Relaxed structures: RuPt3

In RuPt3, every Pt atom was replaced by Pd or Au. Each began in the structure of RuPt3, and the atoms and the lattice relaxed within its symmetry.

RuPt3 (Pm-3m), relaxed in LDA (VASP):
{"group": "Pm-3m", "cell": {"a": 3.861}, "sites": [["Pt", "3c", 0, 0.5, 0.5], ["Ru", "1a", 0, 0, 0]]}

RuPt3 (Pm-3m), relaxed in BEEF-vdW (VASP):
{"group": "Pm-3m", "cell": {"a": 3.949}, "sites": [["Pt", "3c", 0, 0.5, 0.5], ["Ru", "1a", 0, 0, 0]]}

RuPt3 (Pm-3m), relaxed in r2SCAN+rVV10 (our DFT code):
{"group": "Pm-3m", "cell": {"a": 3.886}, "sites": [["Pt", "3c", 0, 0.5, 0.5], ["Ru", "1a", 0, 0, 0]]}

RuPt3 (Pm-3m), relaxed in HSE06 (our DFT code):
{"group": "Pm-3m", "cell": {"a": 3.884}, "sites": [["Pt", "3c", 0, 0.5, 0.5], ["Ru", "1a", 0, 0, 0]]}

RuPt3 (Pm-3m), relaxed in HISS+SOC (our DFT code):
{"group": "Pm-3m", "cell": {"a": 3.873}, "sites": [["Pt", "3c", 0, 0.5, 0.5], ["Ru", "1a", 0, 0, 0]]}

RuPd3 (Pm-3m), relaxed in BEEF-vdW (VASP):
{"group": "Pm-3m", "cell": {"a": 3.933}, "sites": [["Pd", "3c", 0, 0.5, 0.5], ["Ru", "1a", 0, 0, 0]]}

RuPd3 (Pm-3m), relaxed in r2SCAN+rVV10 (our DFT code):
{"group": "Pm-3m", "cell": {"a": 3.856}, "sites": [["Pd", "3c", 0, 0.5, 0.5], ["Ru", "1a", 0, 0, 0]]}

RuPd3 (Pm-3m), relaxed in HSE06 (our DFT code):
{"group": "Pm-3m", "cell": {"a": 3.862}, "sites": [["Pd", "3c", 0, 0.5, 0.5], ["Ru", "1a", 0, 0, 0]]}

RuPd3 (Pm-3m), relaxed in HISS+SOC (our DFT code):
{"group": "Pm-3m", "cell": {"a": 3.869}, "sites": [["Pd", "3c", 0, 0.5, 0.5], ["Ru", "1a", 0, 0, 0]]}

RuAu3 (Pm-3m), relaxed in PBEsol (our DFT code):
{"group": "Pm-3m", "cell": {"a": 4.009}, "sites": [["Au", "3c", 0, 0.5, 0.5], ["Ru", "1a", 0, 0, 0]]}

RuAu3 (Pm-3m), relaxed in LDA (VASP):
{"group": "Pm-3m", "cell": {"a": 3.983}, "sites": [["Au", "3c", 0, 0.5, 0.5], ["Ru", "1a", 0, 0, 0]]}

RuAu3 (Pm-3m), relaxed in BEEF-vdW (VASP):
{"group": "Pm-3m", "cell": {"a": 4.118}, "sites": [["Au", "3c", 0, 0.5, 0.5], ["Ru", "1a", 0, 0, 0]]}

RuAu3 (Pm-3m), relaxed in r2SCAN+rVV10 (our DFT code):
{"group": "Pm-3m", "cell": {"a": 4.024}, "sites": [["Au", "3c", 0, 0.5, 0.5], ["Ru", "1a", 0, 0, 0]]}

RuAu3 (Pm-3m), relaxed in HSE06 (our DFT code):
{"group": "Pm-3m", "cell": {"a": 4.038}, "sites": [["Au", "3c", 0, 0.5, 0.5], ["Ru", "1a", 0, 0, 0]]}

RuAu3 (Pm-3m), relaxed in HISS+SOC (our DFT code):
{"group": "Pm-3m", "cell": {"a": 4.053}, "sites": [["Au", "3c", 0, 0.5, 0.5], ["Ru", "1a", 0, 0, 0]]}

RuAu3 (Pm-3m), held on the lattice of RuPt3, relaxed in r2SCAN (our DFT code):
{"group": "Pm-3m", "cell": {"a": 3.9}, "sites": [["Au", "3c", 0, 0.5, 0.5], ["Ru", "1a", 0, 0, 0]]}

RuAu3 (Pm-3m), held on the lattice of RuPt3, relaxed in PBEsol (our DFT code):
{"group": "Pm-3m", "cell": {"a": 3.879}, "sites": [["Au", "3c", 0, 0.5, 0.5], ["Ru", "1a", 0, 0, 0]]}

RuAu3 (Pm-3m), held on the lattice of RuPt3, relaxed in LDA (VASP):
{"group": "Pm-3m", "cell": {"a": 3.861}, "sites": [["Au", "3c", 0, 0.5, 0.5], ["Ru", "1a", 0, 0, 0]]}

RuAu3 (Pm-3m), held on the lattice of RuPt3, relaxed in BEEF-vdW (VASP):
{"group": "Pm-3m", "cell": {"a": 3.949}, "sites": [["Au", "3c", 0, 0.5, 0.5], ["Ru", "1a", 0, 0, 0]]}

RuAu3 (Pm-3m), held on the lattice of RuPt3, relaxed in r2SCAN+rVV10 (our DFT code):
{"group": "Pm-3m", "cell": {"a": 3.886}, "sites": [["Au", "3c", 0, 0.5, 0.5], ["Ru", "1a", 0, 0, 0]]}

RuAu3 (Pm-3m), held on the lattice of RuPt3, relaxed in HSE06 (our DFT code):
{"group": "Pm-3m", "cell": {"a": 3.884}, "sites": [["Au", "3c", 0, 0.5, 0.5], ["Ru", "1a", 0, 0, 0]]}

RuAu3 (Pm-3m), held on the lattice of RuPt3, relaxed in HISS+SOC (our DFT code):
{"group": "Pm-3m", "cell": {"a": 3.873}, "sites": [["Au", "3c", 0, 0.5, 0.5], ["Ru", "1a", 0, 0, 0]]}
